Crystal record: AlTaS4 (Cmmm)

AlTaS4 was modelled from AlVS4 (Cmmm; itself made from SnO2 by substitution) by replacing V by Ta.

PBEsol: plane-wave DFT (GPAW), gave the structure
SevenNet-0: machine-learned potential, relaxed for itself

Computing times, on virtual CPUs of a shared server
Method | k-points | One run
PBEsol (GPAW) | 7×7×12 | 3.9 min on 2 CPUs
SevenNet-0 | n/a | under 1 s on 1 CPU
One run is the wall time to compute the 6-atom cell from scratch, at fixed geometry with those k-points, plus any analysis of its bands, orbitals and charges, which differs between methods.

A machine-learned potential finds that this structure, once disturbed, distorts and gains at least 16 meV per atom. The density of states is a broadened average over interpolated bands, and can be 20% or more from the value at the Fermi level itself. The formation energy's elemental references include the S8 molecule.

data_AlTaS4
_symmetry_space_group_name_H-M 'Cmmm'
_symmetry_Int_Tables_number 65
_cell_length_a 8.011
_cell_length_b 8.458
_cell_length_c 3.439
_cell_angle_alpha 90
_cell_angle_beta 90
_cell_angle_gamma 90
loop_
_atom_site_label
_atom_site_fract_x
_atom_site_fract_y
_atom_site_fract_z
Al1 0 0 0
S1 0.1945 0 0.5
S2 0 0.2996 0
Ta1 0 0.5 0.5

Formation energy (eV/atom): PBEsol gives −0.926, SevenNet-0 gives −0.877
Volume per atom (Å³): PBEsol gives 19.42, SevenNet-0 gives 19.90
Density of states at E_F (states/eV per atom): PBEsol gives 0.16

It has no band gap in PBEsol, and the states at the Fermi level are mainly S p and Ta d.

At 0 K, SevenNet-0 finds it unstable, with imaginary vibration at the zone centre (down to 65i cm⁻¹).